Relaxed structures: VTaC2

One point defect at a time was put into VTaC2: V vacancy (6-fold site); Ta vacancy (site 1 of 3); C interstitial. The perfect cell has 36 atoms. Its lattice was held, and the atoms relaxed.

A neutral V vacancy (6-fold site) in VTaC2 (P3), 36-atom cell, relaxed in r2SCAN:
{"group": "R3", "cell": {"a": 8.97, "c": 17.428}, "sites": [["C", "9b", 0.0364, 0.8477, 0.7467], ["C", "9b", 0.0467, 0.8521, 0.5865], ["C", "9b", 0.0703, 0.8752, 0.2526], ["C", "9b", 0.0749, 0.876, 0.4123], ["C", "9b", 0.092, 0.5259, 0.5666], ["C", "9b", 0.0982, 0.5374, 0.7606], ["Ta", "3a", 0, 0, 0.1625], ["Ta", "3a", 0, 0, 0.4985], ["Ta", "3a", 0, 0, 0.8406], ["Ta", "9b", 0.001, 0.6398, 0.6659], ["Ta", "9b", 0.0081, 0.672, 0.1653], ["V", "3a", 0, 0, 0.3309], ["V", "3a", 0, 0, 0.6689], ["V", "9b", 0.0407, 0.3639, 0.4145], ["V", "9b", 0.0419, 0.3583, 0.2618]]}

A neutral V vacancy (6-fold site) in VTaC2 (P3), 36-atom cell, relaxed in PBEsol:
{"group": "R3", "cell": {"a": 8.901, "c": 17.371}, "sites": [["C", "9b", 0.0319, 0.8454, 0.4135], ["C", "9b", 0.0396, 0.8489, 0.254], ["C", "9b", 0.0688, 0.8744, 0.9194], ["C", "9b", 0.0738, 0.8754, 0.0783], ["C", "9b", 0.0882, 0.5207, 0.2319], ["C", "9b", 0.0982, 0.535, 0.4265], ["Ta", "3a", 0, 0, 0.1652], ["Ta", "3a", 0, 0, 0.5068], ["Ta", "3a", 0, 0, 0.8285], ["Ta", "9b", 0.0032, 0.6386, 0.3325], ["Ta", "9b", 0.009, 0.6734, 0.8319], ["V", "3a", 0, 0, 0.3359], ["V", "3a", 0, 0, 0.9975], ["V", "9b", 0.0459, 0.3686, 0.0842], ["V", "9b", 0.0496, 0.3646, 0.9276]]}

A neutral Ta vacancy (site 1 of 3) in VTaC2 (P3), 36-atom cell, relaxed in r2SCAN:
{"group": "R3", "cell": {"a": 8.97, "c": 17.428}, "sites": [["C", "9b", 0.0745, 0.2075, 0.7445], ["C", "9b", 0.0747, 0.2085, 0.922], ["C", "9b", 0.0775, 0.2103, 0.0825], ["C", "9b", 0.0804, 0.2088, 0.5841], ["C", "9b", 0.0943, 0.2218, 0.254], ["C", "9b", 0.0965, 0.2217, 0.4118], ["Ta", "3a", 0, 0, 0.0038], ["Ta", "3a", 0, 0, 0.1783], ["Ta", "3a", 0, 0, 0.488], ["Ta", "3a", 0, 0, 0.6621], ["Ta", "3a", 0, 0, 0.8329], ["Ta", "9b", 0.0022, 0.3349, 0.5003], ["V", "9b", 0.0004, 0.6734, 0.9056], ["V", "9b", 0.002, 0.3398, 0.0004], ["V", "9b", 0.0071, 0.6694, 0.7619]]}

A neutral Ta vacancy (site 1 of 3) in VTaC2 (P3), 36-atom cell, relaxed in PBEsol:
{"group": "R3", "cell": {"a": 8.901, "c": 17.371}, "sites": [["C", "9b", 0.0726, 0.2075, 0.2547], ["C", "9b", 0.0728, 0.2061, 0.0788], ["C", "9b", 0.0737, 0.2079, 0.416], ["C", "9b", 0.0795, 0.2077, 0.9169], ["C", "9b", 0.0898, 0.2188, 0.5893], ["C", "9b", 0.0946, 0.2208, 0.7434], ["Ta", "3a", 0, 0, 0.1663], ["Ta", "3a", 0, 0, 0.3361], ["Ta", "3a", 0, 0, 0.5091], ["Ta", "3a", 0, 0, 0.8247], ["Ta", "3a", 0, 0, 0.9968], ["Ta", "9b", 0.0017, 0.3345, 0.8335], ["V", "9b", 0.0025, 0.6733, 0.2406], ["V", "9b", 0.0032, 0.3342, 0.6668], ["V", "9b", 0.0075, 0.6679, 0.0935]]}

A neutral C interstitial in VTaC2 (P3), 36-atom cell, relaxed in r2SCAN:
37
Lattice="-2.5893 -4.4849 -5.8095 -5.1787 0 5.8095 -2.5893 4.4849 -5.8095" pbc="T T T"
V -5.082 -0.11 -10.052
V -5.15 0.012 -7.443
C -6.159 -1.657 -7.236
C -8.313 -0.038 -7.227
C -3.589 2.751 -7.212
C -3.489 -2.826 -7.112
C -3.079 -3.344 -5.804
Ta -7.767 1.487 -5.815
V -5.146 2.985 -5.808
C -3.493 -2.808 -4.499
C -6.128 1.756 -4.461
C -6.153 -1.648 -4.381
C -8.318 -0.053 -4.407
C -3.221 -0.02 -4.38
C -3.574 2.749 -4.412
V -5.172 0.036 -4.14
Ta -5.142 -2.983 -2.904
Ta -7.732 -1.497 -2.905
Ta -2.569 -1.496 -2.895
Ta -7.735 1.494 -2.908
Ta -2.57 1.486 -2.901
Ta -5.147 2.99 -2.918
V -5.157 0.015 -1.648
C -3.537 -2.752 -1.414
C -6.145 -1.666 -1.401
C -8.375 -0.023 -1.425
C -3.203 -0.039 -1.388
C -6.125 1.763 -1.394
V -7.635 -1.375 0.012
Ta -7.733 1.476 0.001
Ta -2.705 1.502 0.006
V -5.166 2.98 -0.021
C -6.158 -1.665 1.405
C -3.184 -0.028 1.397
C -6.11 1.704 1.432
V -5.142 -0.002 1.63
V -5.085 -0.117 4.249

A neutral C interstitial in VTaC2 (P3), 36-atom cell, relaxed in PBEsol:
37
Lattice="-2.5694 -4.4504 -5.7903 -5.1389 0 5.7903 -2.5694 4.4504 -5.7903" pbc="T T T"
V -5.027 -0.151 -10.06
V -5.115 0.028 -7.374
C -6.11 -1.645 -7.215
C -8.227 -0.031 -7.21
C -3.595 2.698 -7.194
C -3.446 -2.812 -7.095
C -3.039 -3.34 -5.787
Ta -7.711 1.477 -5.797
V -5.108 2.959 -5.796
C -3.452 -2.793 -4.485
C -6.105 -1.633 -4.37
C -8.228 -0.05 -4.383
C -3.191 -0.027 -4.372
C -6.093 1.758 -4.437
C -3.573 2.7 -4.389
V -5.136 0.049 -4.134
Ta -5.097 -2.96 -2.901
Ta -7.667 -1.488 -2.884
Ta -2.552 -1.49 -2.897
Ta -7.68 1.482 -2.903
Ta -2.547 1.469 -2.883
Ta -5.109 2.968 -2.911
V -5.123 0.032 -1.591
C -3.525 -2.704 -1.41
C -6.098 -1.648 -1.397
C -8.301 -0.031 -1.418
C -3.172 -0.04 -1.389
C -6.102 1.793 -1.39
V -7.593 -1.358 0.007
Ta -7.68 1.472 0.003
Ta -2.679 1.494 0.003
V -5.128 2.962 -0.012
C -6.116 -1.655 1.398
C -3.149 -0.028 1.393
C -6.075 1.725 1.422
V -5.106 0.007 1.557
V -5.028 -0.161 4.281
